Crystal record: Sc2ZrPd3 (P4/mmm)

The starting structure is a calculated one from the Alexandria database (agm003438854).

Method
We optimised the atoms and lattice with plane-wave r2SCAN in our DFT code, keeping the symmetry. For comparison we relaxed it with PBEsol (our DFT code).

Computing times, on virtual CPUs of a shared AMD EPYC server
Method | k-points | One run
r2SCAN (our DFT code) | 11×11×4 | 41 s on 1 CPU
r2SCAN (VASP) | 11×11×4 | not given
PBEsol (our DFT code) | 11×11×4 | 21 s on 1 CPU
MN15-L (VASP) | 11×11×4 | not given
r2SCAN+SOC (our DFT code) | 11×11×4 | 98 s on 1 CPU
HSE06 (our DFT code) | 9×9×3 | 33 s on 4 CPUs
HSEsol (our DFT code) | 9×9×3 | 30 s on 4 CPUs
One run is the wall time to compute the 6-atom cell from scratch, at fixed geometry with those k-points, plus any analysis of its bands, orbitals and charges, which differs between methods.

The plasma energy is the unscreened one, from the bands' slopes on the Fermi surface, which was sampled on a fine grid of its own, and not on the k-mesh. It is not the plasmon's energy, which is shifted by transitions between bands. Among metals that have been measured, Drude fits to optical data mostly come within 10% of such values for simple and noble metals. They are up to about 40% lower for transition metals and their compounds, and lower still for strongly correlated ones. The mean over directions is a root mean square. The product ρλ of resistivity and mean free path follows from the Fermi surface alone, which was sampled on a fine grid of its own, and not on the k-mesh. It assumes one mean free path λ for all electrons, and gives neither ρ nor λ by itself. The smaller it is, the less resistivity a thin film's or wire's surfaces add. As a guide to real films it is rough: among metals that have been measured, fits to resistivity against thickness match it for some, and are larger for most, at times tenfold. The mean over directions is a harmonic one.

Structure
The crystal is tetragonal (P4/mmm). Its primitive cell in POSCAR format:
Sc2ZrPd3
1.0
3.2527 0 0
0 3.2527 0
0 0 10.2118
Sc Zr Pd
2 1 3
Direct
0 0 0.3371
0 0 0.6629
0 0 0
0.5 0.5 0.5
0.5 0.5 0.1784
0.5 0.5 0.8216

Properties
Method | Formation energy (eV/atom) | Volume per atom (Å³) | Drude plasma energy (mean over directions), in eV | Resistivity times mean free path, ρλ (mean over directions), in 10⁻¹⁶ Ω m²
r2SCAN | −0.815 | 18.01 | 5.67 | 8.18
PBEsol | −0.797 | 17.53 | 5.65 | 8.05

It has no band gap in r2SCAN. It has none in HSE06 or HSEsol either.

Stability
At 0 K, PBEsol finds an imaginary vibration in a supercell of 192 atoms, which may only come from too few k-points.